Sn2TeS2 (C2/m)

This crystal was modelled from Sn2Se3 (P-3m1) by replacing Se by Te, then replacing 66.7% of the Te by S in an ordered pattern.

Method
The DFT code relaxed the cell in rVV10, with the DFT code's soft PAW datasets, plane waves to 420 eV, Gaussian smearing of 0.1 eV. That geometry also served for the hybrid HSE06. A copy was also relaxed with r2SCAN+rVV10.

Computing times, on virtual CPUs of a shared AMD EPYC server
Method | k-points | One run
rVV10 | 7×7×7 | 2.2 min on 1 CPU
r2SCAN+rVV10 | 7×7×7 | 51 s on 2 CPUs
HSE06 | 7×7×7 | 87 s on 16 CPUs
HSEsol | 7×7×7 | 87 s on 16 CPUs
One run is the wall time to compute the 10-atom cell from scratch, at fixed geometry with those k-points, plus any analysis of its bands, orbitals and charges, which differs between methods.

The formation energy's elemental references include the S8 molecule. HSE06 tends to make a metal's bands too wide and its moments too large, so a GGA is often nearer to measurement. The density of states is a broadened average over interpolated bands, and can be 20% or more from the value at the Fermi level itself. The geometry comes from the rVV10 functional, which tends to make lattice constants too large, by up to about 3%.

Structure
{"space_group": "C2/m (No. 12)", "abc_angstrom": [19.964, 4.096, 6.993], "angles": [90, 107.62, 90], "sites": [["S", "4i", 0.2494, 0, 0.2493], ["S", "4i", 0.5883, 0, 0.2779], ["Te", "4i", 0.0638, 0, 0.7604], ["Sn", "4i", 0.6577, 0, 0.0116], ["Sn", "4i", 0.1589, 0, 0.5]]}

Properties
Property | rVV10 | HSE06 | r2SCAN+rVV10
Formation energy (eV/atom) | −0.399 | n/a | −0.414
Volume per atom (Å³) | 27.25 | n/a | 26.08
Bulk modulus (GPa) | 38 | n/a | 35
Density of states within 0.4 eV of E_F (states/eV per atom) | 0.46 | 0.38 | 0.37
Shear modulus (GPa) | 13 | n/a | 16
Debye temperature from elasticity (K) | 178 | n/a | 192

It has no band gap in rVV10, and the states at the Fermi level are mainly S p, Te p and Sn s. It has none in HSE06 or HSEsol either.

Stability
At 0 K, rVV10 finds no imaginary vibration at the zone centre.